Relaxed structures: Ca2LaTaO6

In Ca2LaTaO6, one Ca atom in 8 (4-fold site) was replaced by Ag or Lu. All runs used one cell of 40 atoms, in which the atoms and the lattice relaxed.

Ca2LaTaO6 (Pc), relaxed in r2SCAN:
{"group": "Pc", "cell": {"a": 5.661, "b": 5.901, "c": 9.926, "beta": 124.65}, "sites": [["Ca", "2a", 0.0005, 0.1954, 0.9995], ["Ca", "2a", 0.2293, 0.2478, 0.7453], ["La", "2a", 0.4617, 0.3029, 0.4905], ["O", "2a", 0.0675, 0.0678, 0.2981], ["O", "2a", 0.3906, 0.4278, 0.1926], ["O", "2a", 0.4835, 0.0307, 0.6755], ["O", "2a", 0.6174, 0.2979, 0.0158], ["O", "2a", 0.8465, 0.1952, 0.4738], ["O", "2a", 0.9698, 0.4709, 0.8128], ["Ta", "2a", 0.7274, 0.2475, 0.2431]]}

Ca2LaTaO6 (Pc), relaxed in PBEsol:
{"group": "Pc", "cell": {"a": 5.626, "b": 5.877, "c": 9.868, "beta": 124.59}, "sites": [["Ca", "2a", 0.0019, 0.1962, 0.0009], ["Ca", "2a", 0.2291, 0.2469, 0.7454], ["La", "2a", 0.4601, 0.3052, 0.4901], ["O", "2a", 0.07, 0.0692, 0.2979], ["O", "2a", 0.3895, 0.4296, 0.1921], ["O", "2a", 0.4809, 0.031, 0.6734], ["O", "2a", 0.6182, 0.3001, 0.0151], ["O", "2a", 0.8447, 0.1935, 0.4742], ["O", "2a", 0.9726, 0.4702, 0.8146], ["Ta", "2a", 0.7274, 0.2472, 0.2432]]}

Ca2LaTaO6 (Pc), relaxed in HSE06:
{"group": "Pc", "cell": {"a": 5.655, "b": 5.898, "c": 9.93, "beta": 124.58}, "sites": [["Ca", "2a", 0.0005, 0.1975, 0.0002], ["Ca", "2a", 0.2292, 0.2466, 0.7452], ["La", "2a", 0.4601, 0.3039, 0.4899], ["O", "2a", 0.0678, 0.0697, 0.2977], ["O", "2a", 0.3924, 0.429, 0.193], ["O", "2a", 0.4838, 0.0304, 0.6742], ["O", "2a", 0.6174, 0.3002, 0.0166], ["O", "2a", 0.8434, 0.194, 0.4727], ["O", "2a", 0.9723, 0.4725, 0.8142], ["Ta", "2a", 0.7275, 0.2474, 0.2432]]}

Ag substituting for Ca (4-fold site) in Ca2LaTaO6 (Pc), 1 in 8, spin-polarized, relaxed in r2SCAN:
40
Lattice="5.682 5.948 -0.006 -5.6565 5.9233 -0.0578 -5.605 -0.0568 8.1175" pbc="T T T"
La -2.702 4.119 0.021
La 3.072 4.107 0.098
O 0.79 4.818 0.196
O 0.671 10.566 0.172
O -0.802 2.759 1.384
O -1.505 5.455 1.615
O -0.811 8.62 1.586
O -1.586 11.266 1.785
Ca -2.642 1.408 1.996
Ca -2.717 7.332 2.036
Ta -5.521 4.434 2.051
Ta 0.162 4.502 2.06
O -3.944 9.263 2.433
O -3.897 3.327 2.467
O -4.515 6.002 2.677
O 1.158 6.069 2.654
O -0.561 4.112 3.881
Ca -2.683 10.604 3.938
O -6.146 4.08 3.959
Ca -2.791 4.716 4.056
La -5.427 7.751 4.06
La 0.192 7.759 4.072
O -2.101 7.076 4.237
O -2.1 1.121 4.26
O -3.694 9.049 5.534
O -3.674 3.11 5.608
O -4.441 6.405 5.719
O -4.426 0.508 5.849
Ta -8.324 7.366 6.047
Ca -5.506 4.46 6.116
Ca 0.123 4.522 6.13
Ta -2.752 7.314 6.116
O -6.836 2.551 6.504
O -1.892 5.597 6.508
O -6.735 8.447 6.487
O -7.404 5.689 6.61
Ag -5.384 1.657 7.817
O -8.865 7.638 7.996
O -3.333 7.645 7.975
Ca -5.588 7.09 8.061

Ag substituting for Ca (4-fold site) in Ca2LaTaO6 (Pc), 1 in 8, spin-polarized, relaxed in PBEsol:
40
Lattice="5.6443 5.9288 -0.0073 -5.6208 5.9059 -0.0624 -5.5661 -0.06 8.0742" pbc="T T T"
La -2.672 4.091 0.019
La 3.049 4.08 0.101
O 0.792 4.821 0.19
O 0.68 10.519 0.162
O -0.798 2.756 1.355
O -1.518 5.422 1.618
O -0.813 8.581 1.571
O -1.59 11.216 1.769
Ca -2.609 1.396 1.982
Ta -5.482 4.416 2.037
Ta 0.159 4.488 2.047
Ca -2.701 7.297 2.019
O -3.917 9.221 2.415
O -3.87 3.298 2.461
O -4.484 5.979 2.679
O 1.161 6.048 2.656
O -6.116 4.056 3.94
O -0.558 4.088 3.869
Ca -2.667 10.559 3.896
Ca -2.765 4.693 4.019
La -5.375 7.742 4.039
La 0.195 7.743 4.041
O -2.065 1.105 4.234
O -2.08 7.042 4.208
O -3.68 9.019 5.487
O -3.653 3.103 5.559
O -4.436 6.402 5.7
O -4.418 0.523 5.825
Ta -8.265 7.342 6.003
Ca -5.469 4.455 6.075
Ca 0.124 4.514 6.101
Ta -2.73 7.282 6.081
O -6.8 2.563 6.461
O -1.892 5.56 6.475
O -6.693 8.433 6.46
O -7.359 5.67 6.588
Ag -5.331 1.691 7.74
O -3.307 7.626 7.939
Ca -5.541 7.077 8.004
O -8.816 7.618 7.956

Ag substituting for Ca (4-fold site) in Ca2LaTaO6 (Pc), 1 in 8, spin-polarized, relaxed in HSE06:
40
Lattice="5.6805 5.9553 -0.0058 -5.6478 5.9237 -0.0636 -5.5956 -0.0642 8.1147" pbc="T T T"
La -2.682 4.103 0.023
La 3.07 4.112 0.097
O 0.797 4.827 0.199
O 0.692 10.556 0.176
O -0.792 2.761 1.353
O -1.509 5.434 1.625
O -0.807 8.626 1.582
O -1.577 11.257 1.777
Ca -2.628 1.398 1.998
Ta -5.509 4.425 2.044
Ca -2.71 7.323 2.024
Ta 0.165 4.5 2.055
O -3.944 9.257 2.427
O -3.896 3.315 2.465
O -4.519 5.996 2.678
O 1.153 6.064 2.656
O -6.134 4.064 3.949
O -0.55 4.098 3.873
Ca -2.667 10.589 3.911
Ca -2.774 4.702 4.043
La -5.406 7.759 4.063
La 0.204 7.767 4.068
O -2.084 7.074 4.239
O -2.081 1.108 4.275
O -3.69 9.039 5.521
O -3.673 3.101 5.593
O -4.431 6.42 5.723
O -4.436 0.532 5.862
Ta -8.313 7.364 6.043
Ca -5.502 4.476 6.1
Ca 0.134 4.531 6.132
Ta -2.737 7.314 6.108
O -6.832 2.555 6.5
O -1.888 5.601 6.515
O -6.736 8.454 6.482
O -7.41 5.694 6.622
Ag -5.368 1.685 7.79
Ca -5.557 7.111 8.049
O -3.307 7.65 7.967
O -8.861 7.663 7.989

Lu substituting for Ca (4-fold site) in Ca2LaTaO6 (Pc), 1 in 8, relaxed in r2SCAN:
40
Lattice="5.6522 5.8921 0.008 -5.6528 5.8926 0.0075 -5.6256 0.0111 8.1432" pbc="T T T"
Ca 0.009 7.029 0.011
La -2.669 4.098 0.072
La 2.986 4.092 0.063
O 0.702 4.74 0.213
O 0.731 10.718 0.19
O -0.775 2.644 1.483
O 4.219 5.603 1.528
O -0.896 8.684 1.518
O -1.546 5.423 1.706
Ca -2.738 1.457 2.074
Ta -5.555 4.437 2.094
Ta 0.127 4.406 2.095
Ca -2.726 7.347 2.075
O -3.924 3.371 2.466
O -3.874 9.281 2.514
O 1.091 6.05 2.653
O -4.526 6.067 2.658
O -0.566 4.071 3.947
O -6.243 4.212 3.943
Ca -2.797 4.75 4.017
La -5.509 7.638 4.128
La 0.189 7.717 4.13
Ca -2.847 10.659 4.129
O -2.152 1.163 4.29
O -2.08 7.053 4.303
O -3.691 3.168 5.589
O -3.643 9.05 5.646
O -4.315 6.306 5.759
O 1.247 6.329 5.759
Ca -5.547 10.302 6.138
Ca -5.546 4.447 6.151
Ta -8.409 7.379 6.184
Ta -2.719 7.37 6.172
O -6.669 2.494 6.65
O -7.386 5.748 6.737
O -6.788 8.437 6.655
O -1.626 5.786 6.803
O -9.214 7.628 8.047
O -3.376 7.653 8.041
Lu -5.696 1.098 8.129

Lu substituting for Ca (4-fold site) in Ca2LaTaO6 (Pc), 1 in 8, relaxed in PBEsol:
40
Lattice="5.6161 5.8677 0.0128 -5.6199 5.8713 0.0039 -5.5852 0.0134 8.0932" pbc="T T T"
La -2.643 4.065 0.069
La 2.971 4.067 0.07
O 0.705 4.731 0.208
O 0.74 10.681 0.185
O -0.773 2.629 1.47
O 4.186 5.575 1.517
O -0.894 8.646 1.496
O -1.553 5.391 1.7
Ca -2.718 1.445 2.061
Ta -5.517 4.421 2.074
Ta 0.126 4.389 2.084
Ca -2.706 7.313 2.059
O -3.895 3.347 2.453
O -3.846 9.234 2.5
O -4.496 6.044 2.655
O 1.089 6.024 2.661
O -0.568 4.046 3.934
O -6.209 4.18 3.92
Ca -2.775 4.731 3.981
La -5.47 7.625 4.1
La 0.196 7.698 4.113
Ca -2.825 10.609 4.091
O -2.131 1.146 4.263
O -2.056 7.019 4.271
O -3.667 3.164 5.542
O -3.621 9.026 5.603
O -4.31 6.301 5.726
O 1.215 6.326 5.751
Ca -5.506 4.438 6.109
Ta -2.7 7.344 6.133
Ta -8.355 7.354 6.146
Ca -5.51 10.269 6.101
O -6.622 2.499 6.608
O -6.744 8.419 6.618
O -7.337 5.729 6.708
O -1.616 5.761 6.771
O -9.154 7.621 8.005
O -3.357 7.632 8.002
Lu -5.654 1.097 8.066
Ca -5.577 7.019 8.088
